GeBi2I2 (R-3m)

The starting structure is that of La2GeI2 (R-3m), with La replaced by Bi.

How was it computed?
The geometry is from PBE+D3(BJ) (VASP, 500 eV cutoff) under symmetry constraints.

Computing times, on virtual CPUs of a shared server
Method | k-points | One run
PBE+D3(BJ) (VASP) | 10×10×10 | 3 min on 2 CPUs
One run is the wall time to compute the 5-atom cell from scratch, at fixed geometry with those k-points, plus any analysis of its bands, orbitals and charges, which differs between methods.

The density of states is a broadened average over interpolated bands, and can be 20% or more from the value at the Fermi level itself. The orbitals' densities at the program's own Fermi level add up to more than the PBE+D3(BJ) density of states. Two such values in three are over 10% too low, and some by half. The formation energy's elemental references include the I2 molecule.

What does the calculation predict?
Formation energy (eV/atom): PBE+D3(BJ) gives −0.319
Volume per atom (Å³): PBE+D3(BJ) gives 33.52
Density of states at E_F (states/eV per atom): PBE+D3(BJ) gives 0.04

It has no band gap in PBE+D3(BJ), and the states at the Fermi level are mainly Bi p.

What is known of its stability?
At 0 K, local-orbital LDA in the program CP2K finds it unstable, with imaginary vibration at the zone centre (down to 40i cm⁻¹).

Where are the atoms?
The crystal is trigonal (R-3m). Its primitive cell in JSON:
{"lattice_angstrom": [[2.1512, 3.7261, 0.0], [-2.1512, 3.7261, 0.0], [0.0, -2.484, 10.4552]], "species": ["Ge", "I", "I", "Bi", "Bi"], "fractional": [[0.0, 0.0, 0.0], [0.7831, 0.7831, 0.3492], [0.2169, 0.2169, 0.6508], [0.6175, 0.6175, 0.8525], [0.3825, 0.3825, 0.1475]]}